Crystal record: YGaSn (P6/mmm)

This crystal was derived from PuGa2 (P6/mmm) by making a 1 + 1 superlattice of Ga and Sn (0001) planes, then replacing Pu by Y.

How was it computed?
VASP relaxed the cell in PBEsol, with PBE PAW potentials (Ga_d, Y_sv, Sn_d), a 450 eV cutoff, Gaussian smearing of 0.1 eV. A copy was also relaxed with the machine-learned potential SevenNet-0.

Computing times, on virtual CPUs of a shared Intel Xeon server
Method | k-points | One run
PBEsol (VASP) | 9×9×6 | 3.1 min on 1 CPU
r2SCAN (VASP) | 9×9×6 | 4.4 min on 1 CPU
SevenNet-0 | n/a | under 1 s on 1 CPU
One run is the wall time to compute the 6-atom cell from scratch, at fixed geometry with those k-points, plus any analysis of its bands, orbitals and charges, which differs between methods.

A machine-learned potential finds that this structure, once disturbed, distorts and gains at least 106 meV per atom. Optical values are for the mean permittivity over polarisations, from direct transitions, broadened by 0.1 eV or more, and lack excitons, local fields and phonons. They have a k-mesh of their own (14×14×10), which can leave them a few per cent off. Free electrons have Gaussian fillings of 0.2 eV here, and an assumed damping of 0.1 eV. In tests on known metals, the reflectance of orange or red light was typically 5 points off, but up to 30 in coloured ones such as copper and gold. In tests on known crystals, the index and extinction at 193 nm were typically 0.1 off, and at times 0.6. The density of states is a broadened average over interpolated bands, and can be 20% or more from the value at the Fermi level itself.

Where are the atoms?
data_YGaSn
_symmetry_space_group_name_H-M 'P6/mmm'
_symmetry_Int_Tables_number 191
_cell_length_a 4.837
_cell_length_b 4.837
_cell_length_c 6.789
_cell_angle_alpha 90
_cell_angle_beta 90
_cell_angle_gamma 120
loop_
_atom_site_label
_atom_site_fract_x
_atom_site_fract_y
_atom_site_fract_z
Sn1 0.3333 0.6667 0
Ga1 0.3333 0.6667 0.5
Y1 0 0 0.2557

What does the calculation predict?
Property | PBEsol | SevenNet-0
Formation energy (eV/atom) | −0.458 | −0.432
Volume per atom (Å³) | 22.93 | 23.61
Reflectance at 589 nm (%) | 66.3 | n/a
Refractive index at 589 nm | 3.16 | n/a
Extinction coefficient at 193 nm | 2.23 | n/a
Density of states at E_F (states/eV per atom) | 0.46 | n/a

It has no band gap in PBEsol.

What is known of its stability?
At 0 K, SevenNet-0 finds it unstable, with imaginary vibration at the zone centre (down to 86i cm⁻¹).